Relaxed structures: K2CdSnI6

Biaxial strain was applied to K2CdSnI6 in the (0001) plane. Positive strain is tensile. The atoms and the rest of the lattice relaxed, so that the only stress is the imposed one.

K2CdSnI6 (R3), unstable to distortion according to a learned potential, relaxed in HSE06 (VASP):
{"group": "R3", "cell": {"a": 8.404, "c": 21.213}, "sites": [["Cd", "3a", 0, 0, 0.7199], ["I", "9b", 0.0029, 0.4073, 0.4577], ["I", "9b", 0.0826, 0.7344, 0.2953], ["K", "3a", 0, 0, 0.0021], ["K", "3a", 0, 0, 0.5008], ["Sn", "3a", 0, 0, 0.219]]}

K2CdSnI6 (R3), -2% biaxial strain in the (0001) plane, relaxed in HSE06 (VASP):
{"group": "R3", "cell": {"a": 8.237, "c": 21.792}, "sites": [["Cd", "3a", 0, 0, 0.2812], ["I", "9b", 0.0135, 0.599, 0.0383], ["I", "9b", 0.071, 0.3352, 0.8769], ["K", "3a", 0, 0, 0.4956], ["K", "3a", 0, 0, 0.9949], ["Sn", "3a", 0, 0, 0.782]]}

K2CdSnI6 (R3), -2% biaxial strain in the (0001) plane, relaxed in PBEsol (VASP):
{"group": "R3", "cell": {"a": 8.145, "c": 21.263}, "sites": [["Cd", "3a", 0, 0, 0.2847], ["I", "9b", 0.0135, 0.5997, 0.0375], ["I", "9b", 0.0738, 0.3369, 0.8752], ["K", "3a", 0, 0, 0.4961], ["K", "3a", 0, 0, 0.9954], ["Sn", "3a", 0, 0, 0.7849]]}

K2CdSnI6 (R3), -2% biaxial strain in the (0001) plane, relaxed in r2SCAN (VASP):
{"group": "R3", "cell": {"a": 8.235, "c": 21.608}, "sites": [["Cd", "3a", 0, 0, 0.284], ["I", "9b", 0.0127, 0.6017, 0.0381], ["I", "9b", 0.0707, 0.3374, 0.876], ["K", "3a", 0, 0, 0.4949], ["K", "3a", 0, 0, 0.9939], ["Sn", "3a", 0, 0, 0.7841]]}

K2CdSnI6 (R3), -1% biaxial strain in the (0001) plane, relaxed in HSE06 (VASP):
{"group": "R3", "cell": {"a": 8.321, "c": 21.499}, "sites": [["Cd", "3a", 0, 0, 0.2807], ["I", "9b", 0.0143, 0.599, 0.0382], ["I", "9b", 0.0726, 0.3357, 0.8763], ["K", "3a", 0, 0, 0.4975], ["K", "3a", 0, 0, 0.9963], ["Sn", "3a", 0, 0, 0.7815]]}

K2CdSnI6 (R3), -1% biaxial strain in the (0001) plane, relaxed in PBEsol (VASP):
{"group": "R3", "cell": {"a": 8.228, "c": 20.95}, "sites": [["Cd", "3a", 0, 0, 0.2838], ["I", "9b", 0.015, 0.6002, 0.0375], ["I", "9b", 0.0751, 0.337, 0.8745], ["K", "3a", 0, 0, 0.4985], ["K", "3a", 0, 0, 0.9972], ["Sn", "3a", 0, 0, 0.7839]]}

K2CdSnI6 (R3), -1% biaxial strain in the (0001) plane, relaxed in r2SCAN (VASP):
{"group": "R3", "cell": {"a": 8.319, "c": 21.318}, "sites": [["Cd", "3a", 0, 0, 0.2833], ["I", "9b", 0.0138, 0.6017, 0.038], ["I", "9b", 0.0721, 0.3375, 0.8754], ["K", "3a", 0, 0, 0.4971], ["K", "3a", 0, 0, 0.9956], ["Sn", "3a", 0, 0, 0.7834]]}

K2CdSnI6 (R3), +1% biaxial strain in the (0001) plane, relaxed in HSE06 (VASP):
{"group": "R3", "cell": {"a": 8.489, "c": 20.928}, "sites": [["Cd", "3a", 0, 0, 0.7204], ["I", "9b", 0.0036, 0.4084, 0.4584], ["I", "9b", 0.0832, 0.7345, 0.2954], ["K", "3a", 0, 0, 0.0004], ["K", "3a", 0, 0, 0.4991], ["Sn", "3a", 0, 0, 0.2194]]}

K2CdSnI6 (R3), +1% biaxial strain in the (0001) plane, relaxed in PBEsol (VASP):
{"group": "R3", "cell": {"a": 8.394, "c": 20.332}, "sites": [["Cd", "3a", 0, 0, 0.2825], ["I", "9b", 0.0172, 0.6013, 0.0372], ["I", "9b", 0.0766, 0.3377, 0.873], ["K", "3a", 0, 0, 0.001], ["K", "3a", 0, 0, 0.5028], ["Sn", "3a", 0, 0, 0.7825]]}

K2CdSnI6 (R3), +1% biaxial strain in the (0001) plane, relaxed in r2SCAN (VASP):
{"group": "R3", "cell": {"a": 8.487, "c": 20.741}, "sites": [["Cd", "3a", 0, 0, 0.2821], ["I", "9b", 0.0156, 0.6016, 0.0376], ["I", "9b", 0.0748, 0.3383, 0.8738], ["K", "3a", 0, 0, 0.5014], ["K", "3a", 0, 0, 0.9994], ["Sn", "3a", 0, 0, 0.7821]]}

K2CdSnI6 (R3), +2% biaxial strain in the (0001) plane, relaxed in HSE06 (VASP):
{"group": "R3", "cell": {"a": 8.573, "c": 20.65}, "sites": [["Cd", "3a", 0, 0, 0.2792], ["I", "9b", 0.0157, 0.5986, 0.0378], ["I", "9b", 0.0764, 0.3376, 0.8743], ["K", "3a", 0, 0, 0.0014], ["K", "3a", 0, 0, 0.5025], ["Sn", "3a", 0, 0, 0.7803]]}

K2CdSnI6 (R3), +2% biaxial strain in the (0001) plane, relaxed in PBEsol (VASP):
{"group": "R3", "cell": {"a": 8.477, "c": 20.028}, "sites": [["Cd", "3a", 0, 0, 0.2821], ["I", "9b", 0.0179, 0.6016, 0.037], ["I", "9b", 0.0773, 0.3383, 0.8721], ["K", "3a", 0, 0, 0.0032], ["K", "3a", 0, 0, 0.5049], ["Sn", "3a", 0, 0, 0.782]]}

K2CdSnI6 (R3), +2% biaxial strain in the (0001) plane, relaxed in r2SCAN (VASP):
{"group": "R3", "cell": {"a": 8.571, "c": 20.457}, "sites": [["Cd", "3a", 0, 0, 0.2816], ["I", "9b", 0.0163, 0.6015, 0.0374], ["I", "9b", 0.0759, 0.3387, 0.873], ["K", "3a", 0, 0, 0.0017], ["K", "3a", 0, 0, 0.5034], ["Sn", "3a", 0, 0, 0.7817]]}

K2CdSnI6 (R3), +2% biaxial strain in the (0001) plane, other dimensions held, relaxed in HSE06 (VASP):
{"group": "R3", "cell": {"a": 8.573, "c": 21.215}, "sites": [["Cd", "3a", 0, 0, 0.2729], ["I", "9b", 0.0124, 0.5947, 0.0391], ["I", "9b", 0.0731, 0.3358, 0.8779], ["K", "3a", 0, 0, 0.4994], ["K", "3a", 0, 0, 0.9993], ["Sn", "3a", 0, 0, 0.7767]]}

K2CdSnI6 (R3), +2% biaxial strain in the (0001) plane, other dimensions held, relaxed in PBEsol (VASP):
{"group": "R3", "cell": {"a": 8.477, "c": 20.65}, "sites": [["Cd", "3a", 0, 0, 0.2824], ["I", "9b", 0.0168, 0.5973, 0.0374], ["I", "9b", 0.0797, 0.3373, 0.8737], ["K", "3a", 0, 0, 0.5013], ["K", "3a", 0, 0, 0.9998], ["Sn", "3a", 0, 0, 0.7825]]}

K2CdSnI6 (R3), +2% biaxial strain in the (0001) plane, other dimensions held, relaxed in r2SCAN (VASP):
{"group": "R3", "cell": {"a": 8.571, "c": 21.03}, "sites": [["Cd", "3a", 0, 0, 0.2797], ["I", "9b", 0.0148, 0.5978, 0.0382], ["I", "9b", 0.0763, 0.3379, 0.8752], ["K", "3a", 0, 0, 0.5005], ["K", "3a", 0, 0, 0.9987], ["Sn", "3a", 0, 0, 0.7804]]}
